Nb3Mo13 (Pm-3m)

The starting structure is a calculated one from the Open Quantum Materials Database.

How was it computed?
Our DFT code relaxed the cell in r2SCAN, with our DFT code's soft PAW datasets, plane waves to 500 eV, Gaussian smearing of 0.1 eV. A copy was also relaxed with the hybrid HSE06 (our DFT code) and PBEsol (our DFT code).

Computing times, on virtual CPUs of a shared Intel Xeon server
Method | k-points | One run
r2SCAN (our DFT code) | 5×5×5 | 70 s on 1 CPU
PBEsol (our DFT code) | 5×5×5 | 47 s on 1 CPU
OFR2 (VASP) | 5×5×5 | not given
r2SCAN+D3(BJ)-ATM (our DFT code) | 5×5×5 | 46 s on 1 CPU
HSE06 (our DFT code) | 5×5×5 | 70 s on 8 CPUs
HISS (our DFT code) | 5×5×5 | 79 s on 8 CPUs
One run is the wall time to compute the 16-atom cell from scratch, at fixed geometry with those k-points, plus any analysis of its bands, orbitals and charges, which differs between methods.

HSE06 tends to make a metal's bands too wide and its moments too large, so a GGA is often nearer to measurement. The density of states is a broadened average over interpolated bands, and can be 20% or more from the value at the Fermi level itself.

Where are the atoms?
data_Nb3Mo13
_symmetry_space_group_name_H-M 'Pm-3m'
_symmetry_Int_Tables_number 221
_cell_length_a 6.349
_cell_length_b 6.349
_cell_length_c 6.349
_cell_angle_alpha 90
_cell_angle_beta 90
_cell_angle_gamma 90
loop_
_atom_site_label
_atom_site_fract_x
_atom_site_fract_y
_atom_site_fract_z
Nb1 0 0.5 0.5
Mo1 0 0 0
Mo2 0.5 0.5 0.5
Mo3 0 0 0.5
Mo4 0.2487 0.2487 0.2487

What does the calculation predict?
Formation energy (eV/atom): r2SCAN gives −0.075, HSE06 gives −0.079, PBEsol gives −0.074
Volume per atom (Å³): r2SCAN gives 16.00, HSE06 gives 15.75, PBEsol gives 15.67
Bulk modulus (GPa): r2SCAN gives 255, PBEsol gives 263
Density of states within 0.4 eV of E_F (states/eV per atom): r2SCAN gives 0.46, HSE06 gives 0.36, PBEsol gives 0.50
Shear modulus (GPa): r2SCAN gives 119, PBEsol gives 123
Debye temperature from elasticity (K): r2SCAN gives 458, PBEsol gives 464

It has no band gap in r2SCAN, and the states at the Fermi level are mainly Mo d. It has none in HSE06 or HISS either. With 7×7×7 k-points in place of 5×5×5, r2SCAN gives a density of states within 0.4 eV of E_F of 0.50 states/eV per atom.

What is known of its stability?
At 0 K, PBEsol finds no imaginary vibration at the zone centre.